Relaxed structures: TiO2

In TiO2, a fraction x of the Ti atoms was replaced by Ge. Every composition used one cell of 12 atoms with 4 of these sites, and the atoms and the lattice relaxed.

Ti3GeO8 (C222), relaxed in r2SCAN (VASP):
{"group": "C222", "cell": {"a": 5.307, "b": 9.58, "c": 5.306}, "sites": [["Ge", "2c", 0, 0.5, 0.5], ["O", "4g", 0, 0.2047, 0], ["O", "4h", 0, 0.301, 0.5], ["O", "8l", 0.2472, 0.4592, 0.2545], ["Ti", "2a", 0, 0, 0], ["Ti", "4k", 0.25, 0.25, 0.2503]]}

Ti3GeO8 (C222), relaxed in HSE06 (VASP):
{"group": "C222", "cell": {"a": 5.277, "b": 9.581, "c": 5.278}, "sites": [["Ge", "2c", 0, 0.5, 0.5], ["O", "4g", 0, 0.2039, 0], ["O", "4h", 0, 0.3015, 0.5], ["O", "8l", 0.2475, 0.458, 0.2541], ["Ti", "2a", 0, 0, 0], ["Ti", "4k", 0.25, 0.25, 0.2502]]}

Ti3GeO8 (C222), relaxed in optB88-vdW (SIESTA):
{"group": "C222", "cell": {"a": 5.347, "b": 9.699, "c": 5.346}, "sites": [["Ge", "2c", 0, 0.5, 0.5], ["O", "4g", 0, 0.2044, 0], ["O", "4h", 0, 0.2988, 0.5], ["O", "8l", 0.2493, 0.4573, 0.2522], ["Ti", "2a", 0, 0, 0], ["Ti", "4k", 0.25, 0.25, 0.249]]}

TiGeO4 (I-4m2), relaxed in optB88-vdW (SIESTA):
{"group": "I-4m2", "cell": {"a": 3.75, "c": 9.829}, "sites": [["Ge", "2c", 0, 0.5, 0.25], ["O", "4e", 0, 0, 0.2952], ["O", "4f", 0, 0.5, 0.0521], ["Ti", "2b", 0, 0, 0.5]]}

TiGe3O8 (C222), relaxed in r2SCAN (VASP):
{"group": "C222", "cell": {"a": 5.259, "b": 9.286, "c": 5.258}, "sites": [["Ge", "2b", 0, 0.5, 0], ["Ge", "4k", 0.25, 0.25, 0.2477], ["O", "4g", 0, 0.2934, 0], ["O", "4h", 0, 0.2111, 0.5], ["O", "8l", 0.2476, 0.4528, 0.2458], ["Ti", "2d", 0, 0, 0.5]]}

TiGe3O8 (C222), relaxed in PBEsol (VASP):
{"group": "C222", "cell": {"a": 5.263, "b": 9.341, "c": 5.263}, "sites": [["Ge", "2b", 0, 0.5, 0], ["Ge", "4k", 0.25, 0.25, 0.248], ["O", "4g", 0, 0.2945, 0], ["O", "4h", 0, 0.2094, 0.5], ["O", "8l", 0.2485, 0.4522, 0.2466], ["Ti", "2d", 0, 0, 0.5]]}

TiGe3O8 (C222), relaxed in HSE06 (VASP):
{"group": "C222", "cell": {"a": 5.235, "b": 9.287, "c": 5.237}, "sites": [["Ge", "2b", 0, 0.5, 0], ["Ge", "4k", 0.25, 0.25, 0.2479], ["O", "4g", 0, 0.2943, 0], ["O", "4h", 0, 0.2101, 0.5], ["O", "8l", 0.2479, 0.4522, 0.2461], ["Ti", "2d", 0, 0, 0.5]]}

TiGe3O8 (C222), relaxed in optB88-vdW (SIESTA):
{"group": "C222", "cell": {"a": 5.354, "b": 9.479, "c": 5.353}, "sites": [["Ge", "2b", 0, 0.5, 0], ["Ge", "4k", 0.25, 0.25, 0.2483], ["O", "4g", 0, 0.295, 0], ["O", "4h", 0, 0.2075, 0.5], ["O", "8l", 0.25, 0.453, 0.248], ["Ti", "2d", 0, 0, 0.5]]}

GeO2 (Fddd), relaxed in r2SCAN (VASP):
{"group": "Fddd", "origin": 2, "cell": {"a": 5.245, "b": 5.246, "c": 9.061}, "sites": [["Ge", "8a", 0.125, 0.125, 0.125], ["O", "16g", 0.125, 0.125, 0.332]]}

GeO2 (started in Fddd), relaxed in PBEsol (VASP):
{"group": "I4_1/amd", "origin": 2, "cell": {"a": 3.722, "c": 9.106}, "sites": [["Ge", "4a", 0, 0.25, 0.875], ["O", "8e", 0, 0.25, 0.0812]]}

GeO2 (started in Fddd), relaxed in HSE06 (VASP):
{"group": "I4_1/amd", "origin": 2, "cell": {"a": 3.696, "c": 9.056}, "sites": [["Ge", "4a", 0, 0.25, 0.875], ["O", "8e", 0, 0.25, 0.0813]]}

GeO2 (started in Fddd), relaxed in optB88-vdW (SIESTA):
{"group": "I4_1/amd", "origin": 2, "cell": {"a": 3.806, "c": 9.231}, "sites": [["Ge", "4a", 0, 0.25, 0.875], ["O", "8e", 0, 0.25, 0.0814]]}
